Crystal record: Tb2MnCo11P7 (Pm)

The starting structure is that of Eu2Co12P7 (Pm), with Eu replaced by Tb, and the Co on one of its sites replaced by Mn.

Method
VASP relaxed the atoms and the lattice in PBE, with PBE PAW potentials (P, Mn_pv, Co, Tb_3), a 520 eV cutoff, Gaussian smearing of 0.1 eV and 4×7×4 k-points along the computed cell's own vectors. The spins are collinear and spin–orbit coupling is left out, so no moment has an orbital part. An atom's moment is the part within a sphere round it, so the atoms' moments needn't add up to the cell's. In a test, such moments on V to Ni lay typically 0.2 to 0.4 μB from measured ordered moments. In a test, a search of spin orders like the one below ended with antiparallel spins for three in four known antiferromagnets, and with parallel ones for seven in eight ferromagnets.

Computing times, on virtual CPUs of a shared Intel Xeon server
Method | k-points | Work | Runs | Total CPU time
PBE (VASP) | 4×7×4 | 1 cell of 21 atoms, relaxed | 4 | 9.3 h
A total includes any relaxation, mostly from another method's geometry, and further runs for band edges, spin states, other properties or references, whose cells and meshes can differ.

The 4f electrons of Tb are frozen in the core, as in Tb³⁺, so no computed moment includes theirs. By Hund's rules the free ion has 9 μB, from spin and orbit together, and a crystal's field can lower that. The PBE formation energy is against the pure elements, each relaxed by the same method, and has no fitted corrections. In a test on known compounds, such values lay typically 0.05 eV per atom from measured enthalpies, and over 0.18 in one case of ten. It doesn't show whether the crystal is stable against other compounds.

Structure
The crystal is monoclinic, Pm (No. 6), with a = 9.020 Å, b = 3.586 Å, c = 9.028 Å, β = 120.0°. These and the sites are of the conventional cell, and the computed one has 21 atoms.

Element | Site | Position | Spin moment in PBE, without the 4f electrons of Tb (μB)
P | 1a | 0.4064, 0, 0.2948 | 0.01
P | 1a | 0.8865, 0, 0.5952 | 0.00
P | 1a | 0.7069, 0, 0.1123 | 0.00
P | 1b | 0.1096, 1/2, 0.4014 | 0.00
P | 1b | 0.2920, 1/2, 0.8900 | 0.00
P | 1b | 0.5987, 1/2, 0.7067 | 0.01
P | 1a | 0.0015, 0, 0.9994 | −0.02
Mn | 1a | 0.6245, 0, 0.5676 | −0.35
Co | 1a | 0.4340, 0, 0.0581 | 0.35
Co | 1a | 0.9414, 0, 0.3760 | 0.31
Co | 1a | 0.1519, 0, 0.2713 | 0.26
Co | 1a | 0.1205, 0, 0.8462 | 0.29
Co | 1a | 0.7307, 0, 0.8824 | 0.29
Co | 1b | 0.3788, 1/2, 0.4330 | 0.12
Co | 1b | 0.0531, 1/2, 0.6179 | 0.24
Co | 1b | 0.5657, 1/2, 0.9467 | 0.25
Co | 1b | 0.2315, 1/2, 0.1007 | 0.78
Co | 1b | 0.8719, 1/2, 0.7673 | 0.46
Co | 1b | 0.8953, 1/2, 0.1337 | 0.78
Tb | 1a | 0.3323, 0, 0.6669 | −0.02
Tb | 1b | 0.6666, 1/2, 0.3322 | −0.01

Results
Net spin moment of the 21-atom cell, without the 4f electrons of Tb: PBE gives 3.56 μB
Formation energy: PBE gives −0.789 eV/atom
Volume: PBE gives 12.05 Å³ per atom

In PBE the state given has antiparallel spins that don't cancel, and no gap or one of under 0.1 eV. Its spins started with sizes of 4 μB on Mn and 2.5 μB on Co. The crystal was first relaxed from a start with parallel spins, and two other patterns of signs were then tried at that geometry. The first state is the one given. The nearest other had antiparallel spins that don't cancel, with a net moment of 0.24 μB for this cell, and lay 8 meV per atom of Co above it. So small a difference leaves the true order open. The relaxation kept the symmetry of the atoms and their starting spins. Any distortions of under 0.02 Å were then averaged out.